Relaxed structures: GeSe

The crystal structure of GeSe was changed from R3m to zinc blende, rocksalt or wurtzite. The composition was held, and the atoms and the lattice relaxed within each structure's symmetry.

GeSe (F-43m), unstable to distortion according to a learned potential, relaxed in PBEsol (GPAW):
{"group": "F-43m", "cell": {"a": 6.226}, "sites": [["Ge", "4a", 0, 0, 0], ["Se", "4d", 0.25, 0.25, 0.75]]}

GeSe (P63mc), unstable to distortion according to a learned potential, relaxed in PBEsol (GPAW):
{"group": "P6_3mc", "cell": {"a": 4.699, "c": 5.681}, "sites": [["Ge", "2b", "1/3", "2/3", 0.9574], ["Se", "2b", "1/3", "2/3", 0.4186]]}
